Relaxed structures: PtCu

The crystal structure of PtCu was changed from Amm2 to CuPt type, P4/mmm or CsCl type. The composition was held, and the atoms and the lattice relaxed within each structure's symmetry.

PtCu (Amm2), unstable to distortion according to a learned potential, relaxed in PBEsol (GPAW):
{"group": "Amm2", "cell": {"a": 2.657, "b": 2.635, "c": 8.104}, "sites": [["Cu", "2b", 0.5, 0, 0.8652], ["Pt", "2a", 0, 0, 0.1348]]}

PtCu (Pm-3m), unstable to distortion according to a learned potential, relaxed in PBEsol (GPAW):
{"group": "Pm-3m", "cell": {"a": 2.981}, "sites": [["Cu", "1a", 0, 0, 0], ["Pt", "1b", 0.5, 0.5, 0.5]]}
